Relaxed structures: CaS

Hydrostatic pressure was applied to CaS. The atoms and the lattice relaxed at each pressure.

CaS (Fm-3m), relaxed in PBE+D3 (GPAW):
{"group": "Fm-3m", "cell": {"a": 5.675}, "sites": [["Ca", "4a", 0, 0, 0], ["S", "4b", 0, 0, 0.5]]}

CaS (Fm-3m), at 1.5 GPa, relaxed in r2SCAN (VASP):
{"group": "Fm-3m", "cell": {"a": 5.66}, "sites": [["Ca", "4a", 0, 0, 0], ["S", "4b", 0, 0, 0.5]]}

CaS (Fm-3m), at 1.5 GPa, relaxed in PBE+D3 (GPAW):
{"group": "Fm-3m", "cell": {"a": 5.629}, "sites": [["Ca", "4a", 0, 0, 0], ["S", "4b", 0, 0, 0.5]]}

CaS (Fm-3m), at 1.5 GPa, relaxed in PBE+D3(BJ) (CP2K):
{"group": "Fm-3m", "cell": {"a": 5.593}, "sites": [["Ca", "4a", 0, 0, 0], ["S", "4b", 0, 0, 0.5]]}

CaS (Fm-3m), at 3 GPa, relaxed in r2SCAN (VASP):
{"group": "Fm-3m", "cell": {"a": 5.62}, "sites": [["Ca", "4a", 0, 0, 0], ["S", "4b", 0, 0, 0.5]]}

CaS (Fm-3m), at 3 GPa, relaxed in PBE+D3 (GPAW):
{"group": "Fm-3m", "cell": {"a": 5.588}, "sites": [["Ca", "4a", 0, 0, 0], ["S", "4b", 0, 0, 0.5]]}

CaS (Fm-3m), at 3 GPa, relaxed in PBE+D3(BJ) (CP2K):
{"group": "Fm-3m", "cell": {"a": 5.554}, "sites": [["Ca", "4a", 0, 0, 0], ["S", "4b", 0, 0, 0.5]]}

CaS (Fm-3m), at 6 GPa, relaxed in r2SCAN (VASP):
{"group": "Fm-3m", "cell": {"a": 5.549}, "sites": [["Ca", "4a", 0, 0, 0], ["S", "4b", 0, 0, 0.5]]}

CaS (Fm-3m), at 6 GPa, relaxed in PBE+D3 (GPAW):
{"group": "Fm-3m", "cell": {"a": 5.515}, "sites": [["Ca", "4a", 0, 0, 0], ["S", "4b", 0, 0, 0.5]]}

CaS (Fm-3m), at 6 GPa, relaxed in PBE+D3(BJ) (CP2K):
{"group": "Fm-3m", "cell": {"a": 5.484}, "sites": [["Ca", "4a", 0, 0, 0], ["S", "4b", 0, 0, 0.5]]}
